Computed properties of SrBaTi2N4 (P4mm)

This crystal was modelled from SrCaTi2N4 (P4mm) by replacing Ca by Ba.

How was it computed?
We optimised the atoms and lattice with plane-wave r2SCAN in VASP, keeping the symmetry. We then ran G0W0@r2SCAN (VASP) on the result.

Computing times, on virtual CPUs of a shared Intel Xeon server
Method | k-points | One run
r2SCAN (VASP) | 6×6×3 | not given
rSCAN (Quantum ESPRESSO) | 6×6×3 | 7.1 min on 2 CPUs
HLE17 (VASP) | 6×6×3 | not given
HSE06 (Quantum ESPRESSO) | 4×4×2 | 4.6 min on 16 CPUs
DSH (VASP) | 4×4×2 | not given
G0W0@r2SCAN (VASP) | 4×4×2 | not given
One run is the wall time to compute the 8-atom cell from scratch, at fixed geometry with those k-points, plus any analysis of its bands, orbitals and charges, which differs between methods. One run of DSH (VASP) leaves out the run for its permittivity.

The G0W0@r2SCAN k-mesh misses a band edge, which was reached by a step of 0.15 eV along the r2SCAN bands. A mobility here is the drift mobility that phonons alone allow, with no impurities, defects or alloy disorder; a Hall mobility can be 0.6 to 2 times that. It is from the Boltzmann equation at the r2SCAN geometry, with bands fitted to a separate HSE06 run and spin–orbit coupling added. The phonons and couplings are PBEsol's, as the program for them takes no meta-GGA. The phonons are adjusted to match the speeds of sound and zone-centre vibrations of r2SCAN (VASP), and PBEsol's permittivity is lowered by a rule tuned to measured ones. In tests with r2SCAN the mobility was 0.7 to 1.2 times the highest measured one for the purest crystals (Si, Ge, GaAs and InP). Across 33 crystals this ratio was typically 1.3, as it was with PBEsol, and between 0.8 and 5 in four cases out of five. A change of under about 10% can be numerical.

Where are the atoms?
The crystal is tetragonal (P4mm). Its primitive cell in fractional coordinates:
a, b, c = 3.938, 3.938, 7.892 Å; α, β, γ = 90°, 90°, 90°
N 0 0 0.3472
N 0.5 0.5 0.9751
N 0.5 0 0.6628
N 0 0.5 0.6628
Ba 0.5 0.5 0.3211
Ti 0 0 0.5779
Ti 0.5 0.5 0.7433
Sr 0 0 0.9888

What is known of its stability?
At 0 K, r2SCAN finds no imaginary vibration at the zone centre.

What does the calculation predict?
Property | r2SCAN | G0W0@r2SCAN
Band gap (eV) | 1.11 | 1.89
Formation energy (eV/atom) | −1.594 | n/a
Volume per atom (Å³) | 15.30 | n/a
Electron mobility at 300 K (mean over directions), in cm²/(V s) | 134 | n/a

In r2SCAN the gap is indirect; the valence edge is mainly N p; the conduction edge is mainly Ti d. Local-orbital PBEsol in the program SIESTA disagrees on the band gap, giving 0.58 eV. QSGW in the program VASP has no result, as its cycles of GW didn't settle.